In2GaAl3P3N3 (Cm)

This crystal was built from In2GaAl3N6 (P31m; itself made from InN by substitution) by replacing 50% of the N by P in an ordered pattern.

Structure relaxed by PBE in the program VASP. Also run on that structure: the hybrid HSE06@PBE (GPAW). Relaxed separately: the machine-learned potential SevenNet-0.

Computing times, on virtual CPUs of a shared server
Method | k-points | One run
PBE (VASP) | 5×5×5 | not given
LAK (VASP) | 5×5×5 | not given
HSE06@PBE (GPAW) | 3×3×3 | 4.3 min on 4 CPUs
SevenNet-0 | n/a | under 1 s on 1 CPU
One run is the wall time to compute the 12-atom cell from scratch, at fixed geometry with those k-points, plus any analysis of its bands, orbitals and charges, which differs between methods.

The HSE06@PBE k-mesh misses a band edge, which was reached by a step of 0.44 eV along the PBE bands. The formation energy's elemental references include orthorhombic P.

Band gap (eV): PBE gives 0.83, HSE06@PBE gives 1.58
Formation energy (eV/atom): PBE gives −0.469, SevenNet-0 gives −0.409
Volume per atom (Å³): PBE gives 16.84, SevenNet-0 gives 17.12
Bulk modulus (GPa): SevenNet-0 gives 82
Harmonic-mean electron mass (m_e): PBE gives 0.146
Harmonic-mean hole mass (m_e): PBE gives 0.44

In PBE the gap is indirect.

At 0 K, SevenNet-0 finds no imaginary vibration at the zone centre. Its PBE energy of mixing from In2GaAl3N6 and In2GaAl3P6 in the P31m structure is +88 meV/atom.

The crystal is monoclinic (Cm). Its primitive cell in POSCAR format:
In2GaAl3P3N3
1.0
6.4068 0 0.023
-3.2034 5.4293 -0.0115
0.0216 0 5.8095
P N Al Ga In
3 3 3 1 2
Direct
0.6749 0.3429 0.0986
0.3032 0 0.6277
0.332 0.6571 0.0986
0.9976 0.2924 0.6376
0.9823 0 0.1146
0.7052 0.7076 0.6376
0.2758 0 0.0343
0.9954 0.2814 0.966
0.7139 0.7186 0.966
0.9636 0 0.4731
0.7149 0.3738 0.5329
0.3412 0.6262 0.5329